Relaxed structures: MnFe2Co8Ni

Biaxial strain was applied to MnFe2Co8Ni in the (001) plane. Positive strain is tensile. Indices refer to the conventional cell of the ordered crystal (Cmm2). The atoms and the rest of the lattice relaxed, so that the only stress is the imposed one.

MnFe2Co8Ni (Cmm2), -1.2% biaxial strain in the (001) plane, spin-polarized, relaxed in PBE (VASP):
{"group": "Cmm2", "cell": {"a": 3.501, "b": 10.499, "c": 7.236}, "sites": [["Co", "2a", 0, 0, 0.4988], ["Co", "2b", 0, 0.5, 0.2578], ["Co", "4e", 0, 0.1672, 0.2597], ["Co", "4e", 0, 0.168, 0.7397], ["Co", "4e", 0, 0.3331, 0.4999], ["Fe", "4e", 0, 0.3295, 0], ["Mn", "2a", 0, 0, 0.9991], ["Ni", "2b", 0, 0.5, 0.7457]]}

MnFe2Co8Ni (Cmm2), -2.4% biaxial strain in the (001) plane, spin-polarized, relaxed in PBE (VASP):
{"group": "Cmm2", "cell": {"a": 3.458, "b": 10.371, "c": 7.334}, "sites": [["Co", "2a", 0, 0, 0.5006], ["Co", "2b", 0, 0.5, 0.7429], ["Co", "4e", 0, 0.1671, 0.7408], ["Co", "4e", 0, 0.1682, 0.2598], ["Co", "4e", 0, 0.3332, 0.5], ["Fe", "4e", 0, 0.3297, 0.0001], ["Mn", "2a", 0, 0, 0.0011], ["Ni", "2b", 0, 0.5, 0.2538]]}

MnFe2Co8Ni (Cmm2), -3.6% biaxial strain in the (001) plane, spin-polarized, relaxed in PBE (VASP):
{"group": "Cmm2", "cell": {"a": 3.416, "b": 10.244, "c": 7.43}, "sites": [["Co", "2a", 0, 0, 0.4999], ["Co", "2b", 0, 0.5, 0.7433], ["Co", "4e", 0, 0.1669, 0.7415], ["Co", "4e", 0, 0.1683, 0.2592], ["Co", "4e", 0, 0.3333, 0.5002], ["Fe", "4e", 0, 0.33, 0.0002], ["Mn", "2a", 0, 0, 0.0013], ["Ni", "2b", 0, 0.5, 0.2534]]}

MnFe2Co8Ni (Cmm2), -3.6% biaxial strain in the (001) plane, other dimensions held, spin-polarized, relaxed in PBE (VASP):
{"group": "Cmm2", "cell": {"a": 3.416, "b": 10.244, "c": 7.132}, "sites": [["Co", "2a", 0, 0, 0.5011], ["Co", "2b", 0, 0.5, 0.7448], ["Co", "4e", 0, 0.1672, 0.7432], ["Co", "4e", 0, 0.1678, 0.257], ["Co", "4e", 0, 0.3333, 0.5004], ["Fe", "4e", 0, 0.3316, 0], ["Mn", "2a", 0, 0, 0.0004], ["Ni", "2b", 0, 0.5, 0.2525]]}
